Tetragonal HfTiAu2Ge2Si2 from first principles

This crystal was built from HfCuGeSi (P4/nmm) by replacing Cu by Au, then making a 1 + 1 superlattice of Hf and Ti (001) planes (on the ordered crystal's own axes).

How was it computed?
VASP relaxed the cell in r2SCAN, with PBE PAW potentials (Si, Ti_sv, Ge_d, Hf_pv, Au), a 500 eV cutoff, Gaussian smearing of 0.1 eV. A copy was also relaxed with PBEsol (VASP) and the machine-learned potential PET-MAD-S 1.6.

Computing times, on virtual CPUs of a shared Intel Xeon server
Method | k-points | One run
r2SCAN (VASP) | 10×10×5 | not given
PBEsol (VASP) | 10×10×5 | not given
revTPSS (VASP) | 10×10×5 | not given
MN15-L (VASP) | 10×10×5 | not given
PET-MAD-S 1.6 | n/a | under 1 s on 1 CPU
PBEsol+DMFT (w2dynamics) | 10×10×4 | 5.8 min on 8 CPUs
One run is the wall time to compute the 8-atom cell from scratch, at fixed geometry with those k-points, plus any analysis of its bands, orbitals and charges, which differs between methods. DMFT's k-points and times are for primitive cells, which can have fewer atoms, and one run covers its bands and all the iterations of its loop.

A machine-learned potential finds that this structure, once disturbed, distorts and gains at least 6 meV per atom. Optical values are for the mean permittivity over polarisations, from direct transitions, broadened by 0.1 eV or more, and lack excitons, local fields and phonons. They have a k-mesh of their own (16×16×8), which can leave them a few per cent off. Free electrons have Gaussian fillings of 0.2 eV here, and an assumed damping of 0.1 eV. In tests on known metals, the reflectance of orange or red light was typically 5 points off, but up to 30 in coloured ones such as copper and gold. In tests on known crystals, the index and extinction at 193 nm were typically 0.1 off, and at times 0.6.

Where are the atoms?
The crystal is tetragonal (P4mm). Its primitive cell in fractional coordinates:
a, b, c = 3.841, 3.841, 9.079 Å; α, β, γ = 90°, 90°, 90°
Si 0.5 0 0.801
Si 0 0.5 0.2072
Au 0 0 0.0061
Au 0.5 0.5 0.0061
Ge 0 0 0.4906
Ge 0.5 0.5 0.4906
Ti 0.5 0 0.2718
Hf 0 0.5 0.7266

What does the calculation predict?
Property | Method and value
Formation energy (eV/atom) | r2SCAN gives −0.263, PBEsol gives −0.374, PET-MAD-S 1.6 gives −0.280
Volume per atom (Å³) | r2SCAN gives 16.74, PBEsol gives 16.38, PET-MAD-S 1.6 gives 16.71
Reflectance at 589 nm (%) | r2SCAN gives 60.5, PBEsol gives 63.2
Refractive index at 589 nm | r2SCAN gives 3.44, PBEsol gives 3.26
Extinction coefficient at 193 nm | r2SCAN gives 2.50, PBEsol gives 2.54

It has no band gap in r2SCAN. Dynamical mean-field theory (PBEsol+DMFT in w2dynamics; U = 3.7 eV and J = 0.57 eV on Ti d) describes the paramagnet at 600 K. Such results depend on U and J. The paramagnet is a Fermi liquid. It has a mass enhancement of 1.1 and no large unscreened d moment.

What is known of its stability?
At 0 K, PET-MAD-S 1.6 finds no imaginary vibration in a supercell of 32 atoms.